Relaxed structures: V6PtGa

One point defect at a time was put into V6PtGa: V vacancy; Ga vacancy; Pt vacancy. The perfect cell has 32 atoms. Its lattice was held, and the atoms relaxed.

V6PtGa (Pm-3), relaxed in r2SCAN+D3(BJ)-ATM:
{"group": "Pm-3", "cell": {"a": 4.754}, "sites": [["Ga", "1b", 0.5, 0.5, 0.5], ["Pt", "1a", 0, 0, 0], ["V", "6g", 0, 0.2483, 0.5]]}

A neutral V vacancy in V6PtGa (Pm-3), 32-atom cell, relaxed in r2SCAN:
{"group": "Imm2", "cell": {"a": 9.537, "b": 9.537, "c": 9.537}, "sites": [["Ga", "4d", 0, 0.2501, 0.9984], ["Ga", "4d", 0, 0.2523, 0.5014], ["Pt", "4c", 0.2486, 0.5, 0.754], ["Pt", "4c", 0.2498, 0, 0.75], ["V", "2a", 0, 0, 0.1254], ["V", "2a", 0, 0, 0.3764], ["V", "2a", 0, 0, 0.6264], ["V", "2a", 0, 0, 0.8744], ["V", "2b", 0, 0.5, 0.1171], ["V", "2b", 0, 0.5, 0.374], ["V", "2b", 0, 0.5, 0.6364], ["V", "8e", 0.1236, 0.2531, 0.2486], ["V", "8e", 0.1282, 0.2506, 0.7494], ["V", "8e", 0.2472, 0.1257, 0.4981], ["V", "8e", 0.2497, 0.3766, 0.501]]}

A neutral V vacancy in V6PtGa (Pm-3), 32-atom cell, relaxed in PBEsol:
{"group": "Imm2", "cell": {"a": 9.479, "b": 9.479, "c": 9.479}, "sites": [["Ga", "4d", 0, 0.2508, 0.9981], ["Ga", "4d", 0, 0.2523, 0.5009], ["Pt", "4c", 0.2486, 0.5, 0.7544], ["Pt", "4c", 0.2497, 0, 0.7497], ["V", "2a", 0, 0, 0.1261], ["V", "2a", 0, 0, 0.3761], ["V", "2a", 0, 0, 0.6259], ["V", "2a", 0, 0, 0.8743], ["V", "2b", 0, 0.5, 0.1181], ["V", "2b", 0, 0.5, 0.374], ["V", "2b", 0, 0.5, 0.6367], ["V", "8e", 0.1239, 0.2531, 0.2484], ["V", "8e", 0.1277, 0.2506, 0.7493], ["V", "8e", 0.2473, 0.1256, 0.4984], ["V", "8e", 0.2498, 0.3765, 0.5011]]}

A neutral V vacancy in V6PtGa (Pm-3), 32-atom cell, relaxed in r2SCAN+D3(BJ)-ATM:
{"group": "Imm2", "cell": {"a": 9.509, "b": 9.509, "c": 9.509}, "sites": [["Ga", "4d", 0, 0.25, 0.9982], ["Ga", "4d", 0, 0.2524, 0.5015], ["Pt", "4c", 0.2485, 0.5, 0.7542], ["Pt", "4c", 0.2499, 0, 0.7499], ["V", "2a", 0, 0, 0.1255], ["V", "2a", 0, 0, 0.3766], ["V", "2a", 0, 0, 0.6263], ["V", "2a", 0, 0, 0.8742], ["V", "2b", 0, 0.5, 0.1154], ["V", "2b", 0, 0.5, 0.374], ["V", "2b", 0, 0.5, 0.637], ["V", "8e", 0.1233, 0.2532, 0.2486], ["V", "8e", 0.128, 0.2507, 0.7496], ["V", "8e", 0.2474, 0.1259, 0.4981], ["V", "8e", 0.2497, 0.3766, 0.501]]}

A neutral Ga vacancy in V6PtGa (Pm-3), 32-atom cell, relaxed in r2SCAN:
{"group": "Im-3", "cell": {"a": 9.537}, "sites": [["Ga", "6b", 0, 0, 0.5], ["Pt", "8c", 0.25, 0.25, 0.25], ["V", "24g", 0, 0.2495, 0.1235], ["V", "24g", 0, 0.2505, 0.3732]]}

A neutral Ga vacancy in V6PtGa (Pm-3), 32-atom cell, relaxed in PBEsol:
{"group": "Im-3", "cell": {"a": 9.479}, "sites": [["Ga", "6b", 0, 0, 0.5], ["Pt", "8c", 0.25, 0.25, 0.25], ["V", "24g", 0, 0.2488, 0.1235], ["V", "24g", 0, 0.2507, 0.373]]}

A neutral Ga vacancy in V6PtGa (Pm-3), 32-atom cell, relaxed in r2SCAN+D3(BJ)-ATM:
{"group": "Im-3", "cell": {"a": 9.509}, "sites": [["Ga", "6b", 0, 0, 0.5], ["Pt", "8c", 0.25, 0.25, 0.25], ["V", "24g", 0, 0.2489, 0.1232], ["V", "24g", 0, 0.2506, 0.3732]]}

A neutral Pt vacancy in V6PtGa (Pm-3), 32-atom cell, relaxed in r2SCAN:
{"group": "Im-3", "cell": {"a": 9.537}, "sites": [["Ga", "8c", 0.25, 0.25, 0.25], ["Pt", "6b", 0, 0, 0.5], ["V", "24g", 0, 0.1244, 0.2431], ["V", "24g", 0, 0.3758, 0.2529]]}

A neutral Pt vacancy in V6PtGa (Pm-3), 32-atom cell, relaxed in PBEsol:
{"group": "Im-3", "cell": {"a": 9.479}, "sites": [["Ga", "8c", 0.25, 0.25, 0.25], ["Pt", "6b", 0, 0, 0.5], ["V", "24g", 0, 0.1235, 0.2436], ["V", "24g", 0, 0.3755, 0.2528]]}

A neutral Pt vacancy in V6PtGa (Pm-3), 32-atom cell, relaxed in r2SCAN+D3(BJ)-ATM:
{"group": "Im-3", "cell": {"a": 9.509}, "sites": [["Ga", "8c", 0.25, 0.25, 0.25], ["Pt", "6b", 0, 0, 0.5], ["V", "24g", 0, 0.1243, 0.2427], ["V", "24g", 0, 0.3757, 0.2531]]}
